Trigonal Ba4MnOs2O12 from first principles

The starting structure is that of Ba4NiRe2O12 (R3m), with Ni replaced by Mn, and Re replaced by Os.

VASP relaxed the atoms and the lattice in PBE+U, with PBE PAW potentials (O, Mn_pv, Ba_sv_GW, Os), a 520 eV cutoff, Gaussian smearing of 0.05 eV, U = 3.9 eV on Mn d and 5×5×5 k-points along the computed cell's own vectors. r2SCAN was run once at that geometry, with no U, from the same starting spins. The spins are collinear and spin–orbit coupling is left out, so no moment has an orbital part. An atom's moment is the part within a sphere round it, so the atoms' moments needn't add up to the cell's. In a test, such moments on V to Ni lay typically 0.2 to 0.4 μB from measured ordered moments. In a test, a search of spin orders like the one below ended with antiparallel spins for three in four known antiferromagnets, and with parallel ones for seven in eight ferromagnets.

Computing times, on virtual CPUs of a shared server
Method | k-points | Work | Runs | Total CPU time
PBE+U (VASP) | 5×5×5 | 1 cell of 19 atoms, relaxed | 9 | 9.7 h
r2SCAN (VASP) | 5×5×5 | 1 cell of 19 atoms, fixed geometry | 1 | 85 min
A total includes any relaxation, mostly from another method's geometry, and further runs for band edges, spin states, other properties or references, whose cells and meshes can differ.

In a metal, r2SCAN tends to overstate moments. The PBE+U formation energy is against the pure elements, each relaxed by the same method but with no U on Mn. It includes the fitted corrections of Wang et al. (2021) that the Materials Project uses: −0.687 eV for each O and −1.668 eV for each Mn. In a test on known compounds, such values lay typically 0.05 eV per atom from measured enthalpies, and over 0.18 in one case of ten. It doesn't show whether the crystal is stable against other compounds.

The crystal is trigonal (R3m). Its 19-atom cell in JSON:
{"lattice_angstrom": [[2.9172, 5.0527, 0.0], [-2.9172, 5.0527, 0.0], [0.0, -3.3685, 9.5792]], "species": ["O", "O", "O", "O", "O", "O", "O", "O", "O", "O", "O", "O", "Mn", "Ba", "Ba", "Ba", "Ba", "Os", "Os"], "fractional": [[0.3848, 0.3848, 0.6099], [0.3848, 0.8403, 0.6099], [0.8403, 0.3848, 0.6099], [0.6182, 0.6182, 0.3802], [0.6182, 0.1438, 0.3802], [0.1438, 0.6182, 0.3802], [0.1911, 0.1911, 0.1091], [0.1911, 0.7269, 0.1091], [0.7269, 0.1911, 0.1091], [0.8045, 0.8045, 0.879], [0.8045, 0.2701, 0.879], [0.2701, 0.8045, 0.879], [0.5922, 0.5922, 0.7766], [0.7189, 0.7189, 0.1567], [0.2938, 0.2938, 0.8815], [0.875, 0.875, 0.6251], [0.1294, 0.1294, 0.3883], [0.0016, 0.0016, 0.0048], [0.4936, 0.4936, 0.4809]]}

Spin moments in μB, in the same order of atoms:
PBE+U: −0.02 −0.02 −0.02 −0.02 −0.02 −0.02 −0.04 −0.04 −0.04 −0.01 −0.01 −0.01 4.39 −0.01 0.00 0.00 0.00 −0.60 −0.45
r2SCAN: −0.03 −0.03 −0.03 0.03 0.03 0.03 −0.06 −0.06 −0.06 0.01 0.01 0.01 4.05 0.00 0.00 0.00 0.00 −0.81 −0.11

Net spin moment of the 19-atom cell: PBE+U gives 3.00 μB, r2SCAN gives 3.00 μB
Formation energy: PBE+U gives −2.395 eV/atom
Volume: PBE+U gives 14.86 Å³ per atom

In PBE+U the state given has antiparallel spins that don't cancel, and no gap or one of under 0.1 eV. Its spins started with sizes of 5 μB on Mn and 1 μB on Os. The crystal was first relaxed from a start with parallel spins, and two other patterns of signs were then tried at that geometry. The lower lay 18 meV per atom of Mn or Os below the first state, so it was relaxed in its turn and is the one given. The first had parallel spins, with a net moment of 7.00 μB for this cell. An order that wasn't tried may lie lower. The relaxation kept the symmetry of the atoms and their starting spins. Any distortions of under 0.02 Å were then averaged out.